Computed properties of Ga2Al2Te3S3 (Cm)

Ga2Al2Te3S3 was modelled from GaAlS3 (Cmc21) by replacing 50% of the S by Te in an ordered pattern.

Structure relaxed by r2SCAN+D3(BJ) in our DFT code. Relaxed separately: the hybrid HSE06+D3(BJ) (our DFT code).

Computing times, on virtual CPUs of a shared AMD EPYC server
Method | k-points | One run
r2SCAN+D3(BJ) (our DFT code) | 7×5×7 | 3.7 min on 1 CPU
r2SCAN+D3(BJ) (GPAW) | 7×5×7 | not given
rSCAN (GPAW) | 7×5×7 | not given
SCAN+rVV10 (VASP) | 7×5×7 | not given
PBE0 (VASP) | 4×3×4 | not given
HSE06+D3(BJ) (our DFT code) | 4×3×4 | 1.8 min on 2 CPUs
One run is the wall time to compute the 10-atom cell from scratch, at fixed geometry with those k-points, plus any analysis of its bands, orbitals and charges, which differs between methods. Semilocal runs correct the energies, forces and stresses of PBE0 (VASP) and HSE06+D3(BJ) (our DFT code) for a coarse k-mesh, and a single run's time leaves them out.

Spin-orbit coupling is left out of the properties listed below, though the crystal holds Te. The formation energy's elemental references include the S8 molecule. HSE06+D3(BJ) (our DFT code): In tests on layered crystals, this functional made a layer's own lattice about 1% too small, and put the layers about 3% too close. The HSE06+D3(BJ) k-mesh is coarse, which can put its gap about 0.05 eV off.

Property | Method and value
Band gap (eV) | r2SCAN+D3(BJ) gives 1.40, HSE06+D3(BJ) gives 1.66
Formation energy (eV/atom) | r2SCAN+D3(BJ) gives −0.716, HSE06+D3(BJ) gives −0.734
Volume per atom (Å³) | r2SCAN+D3(BJ) gives 24.28, HSE06+D3(BJ) gives 22.90
Bulk modulus (GPa) | HSE06+D3(BJ) gives 43

In r2SCAN+D3(BJ) the gap is indirect; the valence edge is mainly Te p. PBE0 typically makes a semiconductor's gap 0.5 eV too wide. The hybrid PBE0 in the program VASP disagrees on the band gap, giving 2.44 eV. LDA in the program VASP disagrees on the band gap, giving 0.90 eV.

At 0 K, r2SCAN+D3(BJ) finds no imaginary vibration at the zone centre. Its r2SCAN+D3(BJ) energy of mixing from GaAlS3 and GaAlTe3 in the Cmc21 structure is +49 meV/atom.

data_Ga2Al2Te3S3
_symmetry_space_group_name_H-M 'Cm'
_symmetry_Int_Tables_number 8
_cell_length_a 20.32
_cell_length_b 3.871
_cell_length_c 6.178
_cell_angle_alpha 90
_cell_angle_beta 91.7
_cell_angle_gamma 90
loop_
_atom_site_label
_atom_site_fract_x
_atom_site_fract_y
_atom_site_fract_z
Al1 0.6684 0 0.5666
Al2 0.3238 0 0.0217
S1 0.8751 0 0.8681
S2 0.1207 0 0.3815
Te1 0.7712 0 0.2945
S3 0.2217 0 0.8023
Te2 0.5635 0 0.838
Te3 0.4429 0 0.3223
Ga1 0.8841 0 0.5064
Ga2 0.1285 0 0.0196